Relaxed structures from a DFT study of Na on In's site in ZnInGaO4 (R3m)

They can include metastable forms and reference structures, such as a clean host or a free molecule. Learned potentials proposed many of the starting structures, and made any amorphous part.

A periodic cell (Ga9In8NaO36Zn9, charge -2), relaxed in r2SCAN:
63
Lattice="-4.966 -8.6013 0 4.966 -8.6013 0 -1.6553 -4.7785 8.5883" pbc="T T T"
Zn -0.002 -17.196 0.001
Zn -1.651 -14.329 0.002
Zn 1.657 -8.602 0.002
O -1.639 -6.691 0.544
O 1.652 -6.684 0.547
O 0.012 -3.83 0.544
O -0.01 -15.291 0.581
O -1.648 -12.416 0.563
O 1.64 -12.409 0.562
O -3.309 -9.556 0.559
O 0.002 -9.563 0.563
O 3.31 -9.543 0.581
O 0.011 -17.203 2.505
O -1.67 -14.328 2.471
O 1.682 -14.33 2.455
Ga -1.655 -12.423 2.533
Ga 1.665 -12.425 2.53
O -3.31 -11.482 2.465
O 0.004 -11.466 2.541
O 3.324 -11.486 2.458
Ga 0.004 -9.551 2.534
O -1.638 -8.588 2.462
O 1.646 -8.585 2.472
Ga -1.644 -6.686 2.514
Ga 1.654 -6.684 2.519
O 0.005 -5.732 2.477
Ga 0.006 -3.827 2.514
Ga 0.007 -15.285 2.562
Ga -3.301 -9.558 2.559
Ga 3.313 -9.558 2.561
O -3.33 -15.275 4.449
O 0.007 -15.152 4.436
O -4.965 -12.443 4.449
O -3.192 -9.621 4.438
O 3.198 -9.626 4.436
O -1.635 -6.676 4.448
O -1.666 -12.43 4.475
O 1.677 -12.432 4.475
O 0.003 -9.538 4.476
Na 0.004 -17.199 5.548
In 0.004 -11.467 5.527
In -1.635 -14.366 5.552
In 1.638 -14.369 5.565
In -3.333 -11.432 5.56
In 3.336 -11.432 5.566
In -1.696 -8.593 5.56
In 1.696 -8.596 5.551
In 0 -5.729 5.556
O -1.776 -16.172 6.633
O -3.307 -13.376 6.604
O -0.001 -13.348 6.631
O -1.63 -10.522 6.615
O 1.632 -10.52 6.63
O 0.001 -7.644 6.602
O -1.659 -4.773 6.615
O -4.965 -10.651 6.657
O -3.188 -7.571 6.656
Zn -1.655 -16.244 8.533
Zn -0.005 -19.107 8.567
Zn 1.651 -16.238 8.566
Zn -3.309 -13.381 8.57
Zn -1.653 -10.51 8.565
Zn 0.005 -7.641 8.567

A periodic cell (Ga9In8NaO36Zn9, charge -1, atomic moments summing to 0.9 μB), relaxed in r2SCAN:
63
Lattice="-4.966 -8.6013 0 4.966 -8.6013 0 -1.6553 -4.7785 8.5883" pbc="T T T"
Zn 1.651 -14.337 0.021
Zn 3.312 -11.456 0.003
Zn 1.656 -8.596 0.002
Zn 3.309 -5.729 -0.001
O 1.633 -12.402 0.549
O -1.63 -6.695 0.539
O 1.651 -6.682 0.55
O 0.013 -3.833 0.538
O -0.016 -15.296 0.57
O -1.644 -12.417 0.551
O -3.307 -9.556 0.557
O 0.003 -9.565 0.554
O 3.31 -9.538 0.573
O 1.679 -14.33 2.409
O 3.324 -11.485 2.427
O 0.009 -17.203 2.504
O -1.667 -14.329 2.468
Ga -1.654 -12.423 2.535
Ga 1.662 -12.419 2.534
O -3.309 -11.484 2.452
O 0.003 -11.467 2.52
Ga 0.005 -9.553 2.534
O -1.638 -8.59 2.457
O 1.648 -8.587 2.469
Ga -1.641 -6.69 2.524
Ga 1.654 -6.685 2.525
O 0.003 -5.729 2.484
Ga 0.008 -3.825 2.526
Ga 0.002 -15.291 2.562
Ga -3.302 -9.559 2.558
Ga 3.315 -9.555 2.562
O 0.021 -15.152 4.438
O -3.198 -9.623 4.442
O 3.203 -9.632 4.441
O -3.324 -15.278 4.454
O -4.966 -12.427 4.459
O -1.665 -12.425 4.471
O 1.677 -12.436 4.467
O 0 -9.542 4.472
O -1.65 -6.677 4.453
Na 0.006 -17.201 5.542
In -1.632 -14.352 5.539
In 0.003 -11.468 5.53
In 1.686 -8.603 5.54
In 1.642 -14.359 5.58
In -3.326 -11.431 5.569
In 3.329 -11.435 5.578
In -1.694 -8.601 5.557
In -0.001 -5.728 5.553
O -1.784 -16.166 6.64
O -3.306 -13.377 6.602
O -0.002 -13.349 6.631
O -1.628 -10.521 6.617
O 1.63 -10.517 6.629
O 0.001 -7.644 6.603
O -1.655 -4.772 6.614
O -4.966 -10.645 6.693
O -3.188 -7.572 6.679
Zn -1.654 -16.243 8.537
Zn -3.31 -13.386 8.566
Zn -1.649 -10.511 8.563
Zn 0.006 -7.638 8.568
Zn -1.654 -4.778 8.584

A periodic cell (Ga25In24NaO100Zn25, charge -2), relaxed in r2SCAN:
175
Lattice="-8.2766 -4.7785 8.5883 0 9.557 8.5883 -8.2766 4.7785 -8.5883" pbc="T T T"
Zn -8.275 4.778 -8.554
O -8.274 4.777 -6.089
Ga -9.937 3.818 -6.028
Ga -6.612 3.818 -6.028
Ga -8.275 6.697 -6.028
O -10.054 3.752 -4.155
O -6.498 3.751 -4.155
O -8.276 6.832 -4.155
In -13.228 1.919 -3.031
In -9.908 1.947 -3.037
In -6.644 1.947 -3.038
In -3.324 1.919 -3.032
In -11.545 4.781 -3.04
Na -8.277 4.778 -3.043
In -5.008 4.781 -3.038
In -9.913 7.608 -3.04
In -6.64 7.607 -3.037
In -8.276 10.496 -3.031
O -11.603 2.859 -1.96
O -4.949 2.858 -1.96
O -8.277 8.618 -1.96
O -8.276 2.71 -1.938
O -10.068 5.813 -1.943
O -6.486 5.812 -1.938
Zn -13.236 -0.001 0.009
Zn -9.925 0.013 -0.022
Zn -6.625 0.014 -0.021
Zn -3.314 0 0.009
Zn -14.893 2.871 0.01
Zn -11.571 2.876 -0.008
Zn -8.276 2.873 -0.04
Zn -4.98 2.876 -0.008
Zn -1.656 2.871 0.009
Zn -13.227 5.732 -0.022
Zn -9.926 5.731 -0.046
Zn -6.626 5.731 -0.04
Zn -3.324 5.731 -0.021
Zn -11.577 8.589 -0.022
Zn -8.277 8.583 -0.007
Zn -4.973 8.589 -0.022
Zn -9.933 11.463 0.01
Zn -6.617 11.463 0.009
O -13.227 1.918 0.541
O -3.323 1.919 0.541
O -8.275 10.496 0.541
O -9.93 1.907 0.571
O -6.621 1.908 0.571
O -11.588 4.782 0.57
O -8.278 4.78 0.565
O -4.963 4.781 0.571
O -9.935 7.645 0.571
O -6.617 7.646 0.571
Ga -11.583 -0.952 2.529
Ga -8.274 -0.956 2.528
Ga -4.965 -0.952 2.53
O -13.219 0.014 2.461
O -9.923 -0.001 2.513
O -6.626 -0.001 2.513
O -3.331 0.015 2.462
Ga -13.227 1.918 2.514
Ga -9.925 1.912 2.526
Ga -6.624 1.912 2.526
Ga -3.323 1.919 2.514
O -14.872 2.877 2.461
O -11.57 2.875 2.503
O -8.275 2.87 2.519
O -4.98 2.875 2.504
O -1.678 2.877 2.462
Ga -14.89 4.776 2.53
Ga -11.582 4.781 2.525
Ga -8.275 4.778 2.519
Ga -4.968 4.781 2.526
Ga -1.658 4.776 2.53
O -13.237 5.739 2.513
O -9.928 5.732 2.523
O -6.623 5.732 2.519
O -3.312 5.739 2.513
Ga -13.24 7.644 2.528
Ga -9.931 7.64 2.525
Ga -6.618 7.64 2.526
Ga -3.308 7.644 2.528
O -11.589 8.594 2.513
O -8.275 8.582 2.503
O -4.96 8.594 2.513
Ga -11.581 10.508 2.53
Ga -8.274 10.496 2.514
Ga -4.967 10.508 2.529
O -9.927 11.441 2.461
O -6.621 11.441 2.461
O -13.223 1.923 4.448
O -3.33 1.923 4.45
O -8.277 10.49 4.449
O -11.58 -0.955 4.476
O -8.276 -0.96 4.483
O -4.973 -0.955 4.477
O -9.928 1.913 4.477
O -6.625 1.913 4.477
O -14.893 4.783 4.477
O -11.585 4.78 4.477
O -8.276 4.778 4.479
O -4.969 4.781 4.477
O -1.66 4.784 4.477
O -13.247 7.648 4.482
O -9.932 7.642 4.477
O -6.621 7.641 4.477
O -3.306 7.648 4.483
O -11.589 10.506 4.477
O -4.963 10.506 4.476
In -11.6 2.859 5.548
In -8.277 2.866 5.548
In -4.953 2.859 5.548
In -9.933 5.735 5.546
In -6.62 5.735 5.548
In -8.276 8.616 5.548
In -8.275 -2.868 5.569
In -9.941 -0.003 5.551
In -6.612 -0.003 5.552
In -13.25 5.728 5.551
In -3.304 5.728 5.552
In -14.898 8.602 5.569
In -11.585 8.611 5.551
In -4.968 8.61 5.551
In -1.653 8.601 5.569
O -9.929 -1.915 6.621
O -6.623 -1.914 6.622
O -11.572 0.955 6.606
O -8.277 0.954 6.609
O -4.981 0.955 6.605
O -13.236 3.836 6.606
O -9.933 3.823 6.611
O -6.621 3.822 6.611
O -3.318 3.836 6.606
O -14.898 6.693 6.621
O -11.588 6.69 6.608
O -8.277 6.69 6.611
O -4.965 6.691 6.609
O -1.654 6.693 6.622
O -9.94 9.544 6.606
O -6.613 9.544 6.606
O -13.246 9.556 6.621
O -3.306 9.556 6.621
Zn -8.275 0.957 8.579
Zn -9.933 3.82 8.579
Zn -6.616 3.82 8.579
Zn -11.582 6.687 8.578
Zn -8.274 6.693 8.579
Zn -4.966 6.688 8.579
O -9.933 0.017 9.14
O -6.617 0.018 9.14
O -11.585 2.867 9.145
O -8.275 2.872 9.147
O -4.965 2.867 9.145
O -13.226 5.722 9.14
O -9.925 5.731 9.147
O -6.624 5.731 9.147
O -3.323 5.722 9.14
O -11.568 8.593 9.14
O -8.275 8.6 9.145
O -4.981 8.594 9.14
O -8.275 -2.859 9.154
O -14.889 8.596 9.153
O -1.661 8.597 9.154
O -8.274 0.955 11.094
Ga -8.274 2.863 11.12
O -9.928 3.822 11.098
O -6.62 3.822 11.098
Ga -9.931 5.734 11.12
Ga -6.616 5.734 11.12
O -11.584 6.688 11.094
O -8.274 6.688 11.098
O -4.964 6.688 11.094
O -8.276 2.867 13.073
O -9.93 5.733 13.073
O -6.621 5.734 13.073
O -8.276 4.778 15.221

A periodic cell (Ga25In24NaO100Zn25), relaxed in r2SCAN:
175
Lattice="-8.2766 -4.7785 8.5883 0 9.557 8.5883 -8.2766 4.7785 -8.5883" pbc="T T T"
Ga -9.954 3.81 -6.071
Ga -6.614 3.812 -6.05
O -8.279 4.778 -6.035
Ga -8.285 6.702 -6.047
O -10.097 3.732 -4.208
O -6.488 3.734 -4.148
O -8.29 6.852 -4.146
Na -8.212 4.817 -3.347
In -6.513 1.895 -3.201
In -9.895 7.753 -3.199
In -13.296 1.884 -3.057
In -10.023 1.964 -3.068
In -11.589 4.676 -3.066
In -3.289 1.927 -3.027
In -4.995 4.796 -3.021
In -6.625 7.616 -3.018
In -8.255 10.528 -3.028
O -11.725 2.79 -1.972
O -4.985 2.841 -1.98
O -6.512 5.799 -1.951
O -8.312 8.602 -1.976
O -8.981 3.486 -1.713
O -9.747 4.808 -1.712
Zn -13.255 0.004 0.006
Zn -9.943 0.027 0
Zn -6.635 0.043 -0.016
Zn -3.319 0.014 0.001
Zn -0.004 0.001 0.008
Zn -11.595 2.868 -0.019
Zn -4.974 2.886 -0.019
Zn -13.225 5.714 -0.001
Zn -6.579 5.759 -0.042
Zn -11.56 8.568 -0.017
Zn -8.267 8.587 -0.014
Zn -9.928 11.457 -0.001
Zn -8.32 2.959 0.122
Zn -9.87 5.652 0.114
O -3.323 1.931 0.544
O -6.663 1.968 0.533
O -9.908 7.58 0.53
O -8.269 10.496 0.545
O -13.245 1.915 0.557
O -9.942 1.922 0.593
O -11.582 4.771 0.591
O -4.951 4.773 0.589
O -6.62 7.663 0.589
O -8.173 4.839 0.687
Ga -11.59 -0.94 2.533
Ga -8.281 -0.937 2.522
Ga -4.986 -0.949 2.505
O -13.236 0.01 2.479
O -9.934 0.011 2.521
O -6.632 0.029 2.478
O -3.349 0.022 2.458
Ga -13.237 1.918 2.526
Ga -6.622 1.928 2.537
Ga -3.309 1.907 2.519
O -14.89 2.87 2.48
O -11.58 2.873 2.527
O -8.27 2.882 2.542
O -4.953 2.857 2.55
O -1.691 2.899 2.511
Ga -14.888 4.771 2.534
Ga -4.941 4.784 2.547
Ga -1.649 4.812 2.492
O -13.235 5.728 2.521
O -9.915 5.734 2.545
O -3.304 5.753 2.503
Ga -13.231 7.634 2.521
Ga -9.918 7.637 2.536
Ga -6.605 7.666 2.547
Ga -3.296 7.656 2.527
O -11.567 8.577 2.477
O -8.281 8.619 2.546
O -4.948 8.6 2.501
Ga -11.593 10.492 2.505
Ga -8.281 10.518 2.52
Ga -4.936 10.504 2.492
O -9.934 11.426 2.459
O -6.614 11.424 2.512
Ga -9.934 1.921 2.558
Ga -11.58 4.775 2.555
Ga -8.227 4.808 2.606
O -6.567 5.766 2.61
O -5.016 -0.971 4.449
O -1.651 4.873 4.443
O -11.629 10.48 4.449
O -4.884 10.474 4.443
O -11.589 -0.948 4.487
O -8.275 -0.946 4.473
O -3.232 1.844 4.539
O -13.225 1.926 4.463
O -9.917 1.925 4.499
O -6.603 1.911 4.495
O -14.896 4.777 4.487
O -11.571 4.789 4.497
O -8.258 4.79 4.526
O -4.923 4.762 4.509
O -13.237 7.647 4.472
O -9.925 7.667 4.494
O -6.617 7.695 4.508
O -3.302 7.654 4.482
O -8.296 10.615 4.54
In -8.286 -2.86 5.553
In -9.931 0.007 5.552
In -6.615 -0.006 5.561
In -4.936 2.845 5.566
In -11.591 2.868 5.563
In -8.261 2.869 5.581
In -13.24 5.736 5.551
In -6.602 5.748 5.561
In -9.924 5.751 5.579
In -3.299 5.754 5.569
In -14.898 8.594 5.553
In -11.593 8.613 5.561
In -8.282 8.642 5.568
In -4.946 8.607 5.569
In -1.648 8.608 5.551
O -9.927 -1.903 6.619
O -6.652 -1.916 6.62
O -4.9 0.927 6.61
O -11.568 0.957 6.615
O -8.258 0.954 6.617
O -13.235 3.844 6.615
O -9.922 3.832 6.621
O -6.587 3.824 6.619
O -3.237 3.777 6.592
O -14.891 6.694 6.619
O -11.582 6.71 6.617
O -8.261 6.722 6.619
O -4.956 6.699 6.621
O -1.645 6.699 6.62
O -13.265 9.538 6.62
O -9.926 9.631 6.611
O -3.299 9.566 6.62
O -6.625 9.65 6.593
Zn -9.938 -1.899 8.586
Zn -6.628 -1.919 8.594
Zn -11.593 0.967 8.575
Zn -8.255 0.963 8.584
Zn -13.239 3.815 8.576
Zn -9.923 3.832 8.587
Zn -6.606 3.819 8.586
Zn -14.893 6.682 8.586
Zn -11.574 6.709 8.583
Zn -8.274 6.709 8.586
Zn -4.97 6.689 8.592
O -9.922 0.019 9.129
O -6.608 0.001 9.141
O -11.576 2.876 9.145
O -8.267 2.875 9.143
O -4.95 2.853 9.133
O -13.225 5.737 9.128
O -9.923 5.743 9.142
O -6.628 5.733 9.134
O -3.319 5.706 9.117
O -11.583 8.616 9.14
O -8.281 8.626 9.132
O -4.994 8.611 9.117
O -1.665 8.597 9.148
O -8.297 -2.868 9.162
O -14.911 8.588 9.161
O -8.257 0.963 11.081
Ga -8.262 2.873 11.111
O -9.918 3.834 11.097
O -6.603 3.823 11.081
Ga -9.922 5.748 11.111
Ga -6.622 5.736 11.1
O -11.574 6.706 11.079
O -8.269 6.708 11.081
O -4.965 6.691 11.065
O -8.269 2.874 13.063
O -9.924 5.742 13.063
O -6.647 5.723 13.051
O -8.276 4.781 15.208

A periodic cell (Ga9In8NaO36Zn9), relaxed in r2SCAN:
63
Lattice="-4.966 -8.6013 0 4.966 -8.6013 0 -1.6553 -4.7785 8.5883" pbc="T T T"
Zn -0.044 -11.483 0.008
Zn -1.649 -8.562 0.038
Zn -1.643 -2.894 0.045
O -0.009 -15.256 0.471
O 1.614 -12.433 0.547
O -3.305 -9.567 0.482
O 3.18 -9.59 0.539
O 1.707 -6.683 0.547
O -0.016 -9.571 0.562
O -1.593 -6.644 0.555
O 0.102 -3.776 0.613
O -1.716 -12.461 0.685
O -0.109 -17.256 2.204
Ga 0.074 -15.376 2.385
Ga -3.362 -9.437 2.4
O -1.661 -8.573 2.447
O 1.677 -14.355 2.458
Ga 1.648 -12.455 2.516
O 3.308 -11.52 2.467
Ga -0.027 -9.551 2.524
Ga 3.235 -9.593 2.53
O 1.603 -8.577 2.529
Ga 1.709 -6.683 2.535
Ga -1.592 -6.649 2.529
O 0.079 -5.698 2.466
Ga -1.648 -12.424 2.614
O 0 -11.47 2.563
Ga 0.045 -3.78 2.561
O -1.512 -14.402 2.717
O -3.277 -11.288 2.777
O 0.607 -15.95 4.281
O -3.58 -8.657 4.269
O 3.232 -9.621 4.423
O -3.317 -15.262 4.477
O -4.966 -12.453 4.481
O -1.698 -12.47 4.548
O 1.634 -12.506 4.473
O -0.098 -9.552 4.47
O -1.561 -6.639 4.451
In -0.011 -11.483 5.504
In 3.309 -11.446 5.532
In 1.674 -8.619 5.473
In 1.715 -14.4 5.591
In -3.362 -11.537 5.622
In -1.67 -8.527 5.587
In -0.004 -5.734 5.6
In -1.758 -14.373 5.659
Na -0.093 -17.242 5.945
O -0.031 -13.476 6.525
O -4.942 -10.691 6.626
O -1.727 -10.486 6.554
O 1.596 -10.526 6.575
O 0.037 -7.664 6.589
O -1.664 -4.759 6.62
O -1.85 -16.173 6.672
O -3.347 -13.391 6.673
O -3.131 -7.568 6.73
Zn -4.92 -16.233 8.518
Zn -0.047 -13.385 8.547
Zn -4.93 -10.516 8.546
Zn 1.666 -10.487 8.516
Zn 3.209 -13.419 8.574
Zn -1.608 -10.457 8.587

A periodic cell (Ga9In8NaO36Zn9), relaxed in HSE06:
63
Lattice="-4.966 -8.6013 0 4.966 -8.6013 0 -1.6553 -4.7785 8.5883" pbc="T T T"
Zn -0.004 -17.189 -0.001
Zn 1.639 -8.61 0
Zn 1.607 -14.261 0.141
Zn 0.065 -11.55 0.1
O -1.662 -12.438 0.543
O -0.019 -9.621 0.49
O -3.305 -9.55 0.546
O 1.623 -6.687 0.547
O -1.675 -6.648 0.509
O -0.028 -15.294 0.609
O 3.314 -9.54 0.584
O 0.036 -3.838 0.55
O 1.753 -12.373 0.662
O -1.628 -8.56 2.425
O -1.693 -14.332 2.513
O 1.679 -14.342 2.479
Ga -1.646 -12.424 2.457
O -3.301 -11.48 2.507
O 0.016 -11.468 2.477
O 3.372 -11.495 2.544
Ga -0.015 -9.558 2.513
Ga 3.299 -9.565 2.527
Ga -3.291 -9.543 2.519
O 1.605 -8.578 2.45
Ga -1.633 -6.667 2.524
Ga 1.653 -6.695 2.51
Ga 0.026 -3.809 2.506
O 0.01 -17.205 2.568
Ga -0.007 -15.289 2.564
Ga 1.702 -12.417 2.58
O 0.033 -5.709 2.585
O 0.004 -15.119 4.448
O -1.598 -12.397 4.396
O -3.145 -9.619 4.412
O 3.117 -9.643 4.381
O 1.642 -12.448 4.49
O -0.037 -9.563 4.459
O -1.603 -6.651 4.465
O -3.223 -15.336 4.551
O -4.945 -12.322 4.565
Na 0.083 -17.161 5.244
In -1.61 -14.253 5.399
In -3.209 -11.454 5.372
In -0.015 -11.473 5.542
In 3.244 -11.412 5.519
In 1.645 -8.688 5.517
In 1.667 -14.352 5.58
In -1.665 -8.571 5.551
In 0.018 -5.712 5.568
O -3.252 -13.341 6.545
O -0.048 -13.401 6.609
O 1.532 -10.579 6.612
O -1.703 -10.531 6.58
O 0.082 -7.639 6.586
O -3.132 -7.545 6.638
O -1.615 -4.694 6.605
O -0.717 -18.493 6.875
O -1.469 -17.205 6.869
Zn -1.659 -10.503 8.539
Zn -3.266 -7.629 8.545
Zn -3.3 -13.361 8.557
Zn 1.64 -10.532 8.565
Zn 0.007 -7.638 8.556

A periodic cell (Ga9In8NaO36Zn9, charge -2), relaxed in HSE06:
63
Lattice="-4.966 -8.6013 0 4.966 -8.6013 0 -1.6553 -4.7785 8.5883" pbc="T T T"
Zn 0 -17.198 -0.001
Zn -1.65 -14.332 0.001
Zn 1.659 -8.602 0
O -1.638 -6.693 0.546
O 1.655 -6.686 0.549
O 0.014 -3.83 0.547
O -0.008 -15.294 0.59
O -1.647 -12.419 0.57
O 1.644 -12.413 0.556
O -3.308 -9.555 0.571
O 0.003 -9.561 0.569
O 3.313 -9.543 0.59
O 0.008 -17.203 2.526
O -1.674 -14.327 2.474
O 1.681 -14.329 2.458
Ga -1.657 -12.422 2.54
Ga 1.663 -12.424 2.529
O -3.313 -11.483 2.471
O 0.003 -11.466 2.534
O 3.322 -11.487 2.46
Ga 0.001 -9.55 2.539
O -1.64 -8.586 2.468
O 1.643 -8.582 2.474
Ga -1.645 -6.684 2.514
Ga 1.649 -6.682 2.519
O 0.003 -5.731 2.475
Ga 0.004 -3.828 2.515
Ga 0.004 -15.281 2.568
Ga -3.3 -9.559 2.569
Ga 3.308 -9.559 2.568
O -3.328 -15.277 4.447
O 0.008 -15.134 4.439
O -4.963 -12.443 4.447
O -3.177 -9.629 4.444
O 3.183 -9.634 4.439
O -1.634 -6.678 4.446
O -1.659 -12.426 4.479
O 1.668 -12.427 4.472
O 0.003 -9.546 4.477
In -1.644 -14.353 5.545
In 0.006 -11.466 5.528
In 1.68 -8.596 5.545
In -0.001 -5.73 5.549
Na 0.003 -17.199 5.551
In 1.651 -14.353 5.556
In -3.327 -11.443 5.555
In 3.327 -11.447 5.555
In -1.68 -8.592 5.554
O -1.796 -16.161 6.628
O -3.312 -13.377 6.598
O 0 -13.353 6.623
O -4.968 -10.673 6.648
O -1.633 -10.52 6.609
O 1.637 -10.518 6.624
O -3.168 -7.556 6.647
O 0.002 -7.638 6.598
O -1.652 -4.774 6.609
Zn -1.656 -16.242 8.533
Zn -3.309 -13.383 8.568
Zn -4.97 -10.514 8.562
Zn -1.651 -10.511 8.564
Zn -3.308 -7.635 8.561
Zn 0.007 -7.64 8.568

A periodic cell (Ga9In8NaO36Zn9, charge -1, net moment 1 μB), relaxed in HSE06:
63
Lattice="-4.966 -8.6013 0 4.966 -8.6013 0 -1.6553 -4.7785 8.5883" pbc="T T T"
Zn 1.662 -8.603 0.002
Zn 1.655 -14.319 0.171
O 1.648 -12.378 0.549
O -1.638 -6.697 0.529
O 0.017 -3.831 0.548
O -0.009 -15.301 0.565
O -1.652 -12.424 0.551
O -3.308 -9.558 0.57
O -0.002 -9.541 0.575
O 3.319 -9.538 0.594
O 1.646 -6.69 0.553
O 1.682 -14.326 2.403
O 0.011 -17.197 2.536
O -1.669 -14.337 2.453
Ga -1.648 -12.432 2.507
Ga 1.655 -12.404 2.518
O -3.305 -11.486 2.493
O -0.001 -11.458 2.515
O 3.323 -11.486 2.485
Ga 0.003 -9.545 2.54
O -1.649 -8.583 2.494
O 1.657 -8.592 2.508
Ga -1.638 -6.689 2.535
Ga 1.652 -6.688 2.517
O -0.002 -5.728 2.486
Ga 0.008 -3.825 2.506
Ga -0.006 -15.286 2.572
Ga -3.304 -9.561 2.567
Ga 3.319 -9.557 2.573
O -3.324 -15.269 4.446
O 0.018 -15.11 4.427
O -1.624 -12.454 4.449
O 1.635 -12.457 4.45
O -4.964 -12.413 4.465
O -3.211 -9.636 4.464
O 0.002 -9.553 4.482
O 3.226 -9.644 4.471
O -1.648 -6.664 4.453
Na 0.01 -17.126 5.525
In -1.635 -14.365 5.547
In -3.255 -11.485 5.461
In 0.002 -11.47 5.538
In 3.262 -11.489 5.477
In 1.686 -8.598 5.545
In 0.002 -5.735 5.542
In 1.641 -14.365 5.578
In -1.682 -8.596 5.555
O -1.796 -16.161 6.629
O 0 -13.356 6.625
O -3.323 -13.343 6.582
O -1.649 -10.535 6.595
O 1.65 -10.537 6.607
O 0.003 -7.638 6.585
O -1.641 -4.744 6.593
O -4.962 -10.7 6.745
O -3.16 -7.563 6.651
Zn -1.666 -16.223 8.538
Zn -3.31 -13.394 8.559
Zn -1.645 -10.508 8.554
Zn 1.649 -10.515 8.579
Zn -3.295 -7.623 8.563
Zn 0.005 -7.641 8.556
Zn -1.655 -4.788 8.58

A periodic cell (Ga9In8NaO36Zn9), relaxed in DD-RSH-CAM:
63
Lattice="-4.966 -8.6013 0 4.966 -8.6013 0 -1.6553 -4.7785 8.5883" pbc="T T T"
Zn -0.007 -17.189 0.003
Zn 1.636 -8.608 0
Zn 0.062 -11.557 0.117
Zn 1.598 -14.26 0.161
O -0.02 -9.616 0.5
O -1.674 -6.647 0.525
O -0.033 -15.297 0.623
O -1.666 -12.438 0.556
O -3.308 -9.548 0.558
O 3.311 -9.539 0.594
O 1.626 -6.685 0.552
O 0.037 -3.837 0.56
O 1.752 -12.374 0.666
O -1.627 -8.561 2.43
O -1.69 -14.332 2.519
O 1.682 -14.341 2.474
Ga -1.644 -12.424 2.46
O -3.298 -11.479 2.51
O 0.02 -11.467 2.463
O 3.377 -11.496 2.535
Ga -0.011 -9.555 2.513
Ga 3.3 -9.565 2.529
Ga -3.29 -9.541 2.525
O 1.607 -8.575 2.45
Ga -1.629 -6.668 2.529
Ga 1.656 -6.695 2.508
Ga 0.029 -3.81 2.508
O 0.01 -17.209 2.57
Ga -0.005 -15.294 2.568
Ga 1.707 -12.416 2.58
O 0.038 -5.708 2.578
O 0.007 -15.124 4.447
O -1.592 -12.393 4.389
O 3.106 -9.65 4.378
O -3.148 -9.616 4.416
O -3.22 -15.338 4.55
O 1.641 -12.449 4.484
O -0.038 -9.564 4.455
O -1.602 -6.651 4.466
O -4.943 -12.317 4.566
Na 0.073 -17.166 5.257
In -1.61 -14.239 5.377
In -3.197 -11.459 5.353
In -0.018 -11.475 5.535
In 3.237 -11.411 5.514
In 1.643 -8.693 5.509
In -1.661 -8.573 5.544
In 1.666 -14.348 5.571
In 0.02 -5.712 5.561
O -3.252 -13.341 6.532
O -0.049 -13.399 6.595
O 1.525 -10.582 6.599
O -1.704 -10.533 6.569
O 0.087 -7.638 6.576
O -3.108 -7.529 6.636
O -1.614 -4.691 6.595
O -0.747 -18.495 6.882
O -1.484 -17.227 6.875
Zn -1.661 -10.503 8.539
Zn -3.3 -13.359 8.564
Zn 1.641 -10.529 8.561
Zn -3.261 -7.627 8.552
Zn 0.005 -7.638 8.559

A periodic cell (Ga9In8NaO36Zn9, charge -2), relaxed in DD-RSH-CAM:
63
Lattice="-4.966 -8.6013 0 4.966 -8.6013 0 -1.6553 -4.7785 8.5883" pbc="T T T"
Zn -1.651 -14.332 0.007
Zn 1.658 -8.601 0.008
O -0.01 -15.297 0.6
O -1.651 -12.419 0.579
O 1.646 -12.414 0.562
O -3.31 -9.554 0.577
O 0.002 -9.557 0.58
O 3.314 -9.54 0.6
O -1.637 -6.694 0.556
O 1.655 -6.685 0.56
O 0.016 -3.83 0.556
O 0.009 -17.204 2.535
O -1.676 -14.326 2.474
O 1.685 -14.327 2.461
Ga -1.657 -12.423 2.543
Ga 1.664 -12.424 2.531
O -3.312 -11.485 2.469
O 0.004 -11.466 2.528
O 3.322 -11.491 2.461
Ga 0.002 -9.55 2.544
O -1.637 -8.585 2.469
O 1.641 -8.581 2.474
Ga -1.643 -6.685 2.515
Ga 1.65 -6.682 2.521
O 0.004 -5.732 2.471
Ga 0.006 -3.829 2.514
Ga 0.004 -15.279 2.568
Ga -3.297 -9.56 2.567
Ga 3.306 -9.56 2.568
O -3.331 -15.275 4.443
O 0.005 -15.114 4.429
O -4.964 -12.446 4.441
O -3.16 -9.64 4.434
O 3.164 -9.644 4.43
O -1.631 -6.674 4.442
O -1.661 -12.426 4.479
O 1.669 -12.427 4.476
O 0.004 -9.546 4.48
Na 0.003 -17.199 5.546
In -1.639 -14.358 5.543
In 0.003 -11.467 5.529
In -1.687 -8.592 5.549
In 1.688 -8.596 5.543
In 0.001 -5.729 5.543
In 1.644 -14.359 5.55
In -3.33 -11.439 5.55
In 3.331 -11.44 5.551
O -1.817 -16.148 6.632
O -3.309 -13.376 6.581
O 0.001 -13.35 6.619
O -4.968 -10.699 6.649
O -1.631 -10.521 6.604
O 1.634 -10.521 6.617
O 0.001 -7.641 6.58
O -3.145 -7.543 6.649
O -1.657 -4.773 6.588
Zn -1.661 -16.239 8.543
Zn -3.309 -13.382 8.568
Zn 3.311 -13.376 8.584
Zn -4.97 -10.52 8.569
Zn -1.65 -10.511 8.569
Zn -3.303 -7.632 8.568
Zn 0.007 -7.639 8.566
